Crystal record: NbSBr2 (C2)

This crystal was built from NbOBr2 (C2) by replacing O by S.

VASP relaxed the cell in HSE06+D3, with PBE PAW potentials (S, Br, Nb_sv), a 520 eV cutoff, Gaussian smearing of 0.02 eV, 25% exact exchange screened at 0.2 1/Å, and energies, forces and stresses corrected to twice the k-points along each axis by r2SCAN's change. A copy was also relaxed with r2SCAN+D3(BJ) (VASP) and the machine-learned potential MACE-MPA-0+D3(BJ).

Computing times, on virtual CPUs of a shared Intel Xeon server
Method | k-points | One run
HSE06+D3 (VASP) | 4×2×4 | not given
r2SCAN+D3(BJ) (VASP) | 7×4×7 | not given
r2SCAN+rVV10 (VASP) | 7×4×7 | not given
TASK (GPAW) | 7×4×7 | 12 min on 4 CPUs
MACE-MPA-0+D3(BJ) | n/a | under 1 s on 1 CPU
One run is the wall time to compute the 8-atom cell from scratch, at fixed geometry with those k-points, plus any analysis of its bands, orbitals and charges, which differs between methods. Semilocal runs correct the energies, forces and stresses of HSE06+D3 (VASP) for a coarse k-mesh, and a single run's time leaves them out.

The cell's proportions changed by 40% as it relaxed. The formation energy's elemental references include the Br2 molecule and the S8 molecule. HSE06+D3 (VASP): In tests on layered crystals, this functional mostly had a layer's own lattice within 1%, but put the layers 2 to 3% too far apart. The HSE06+D3 k-mesh is coarse, which can put its gap about 0.05 eV off.

The crystal is monoclinic (C2). Its primitive cell in POSCAR format:
NbSBr2
1.0
0 4.9152 0
-1.8145 0 6.7544
6.5336 -2.4576 -0.1456
S Br Nb
2 4 2
Direct
0.537 0.2604 0.0004
0.5367 0.7396 0.9996
0.1955 0.0722 0.2774
0.9181 0.9278 0.7226
0.2072 0.5859 0.3246
0.8826 0.4141 0.6754
0.9725 0.284 0.0003
0.9722 0.716 0.9997

Nb has 4 Br at 2.56 to 2.67 and 1 S at 2.15 Å.

At 0 K, MACE-MPA-0+D3(BJ) finds a vibration that is very soft or unstable.

Property | HSE06+D3 | r2SCAN+D3(BJ) | MACE-MPA-0+D3(BJ)
Band gap (eV) | 1.73 | 1.03 | n/a
Formation energy (eV/atom) | n/a | −1.150 | −1.021
Volume per atom (Å³) | 26.95 | 26.30 | 25.74
Bulk modulus (GPa) | n/a | n/a | 26
Harmonic-mean electron mass (m_e) | n/a | 1.878 | n/a

In HSE06+D3 the gap is indirect; the conduction edge is mainly Nb d.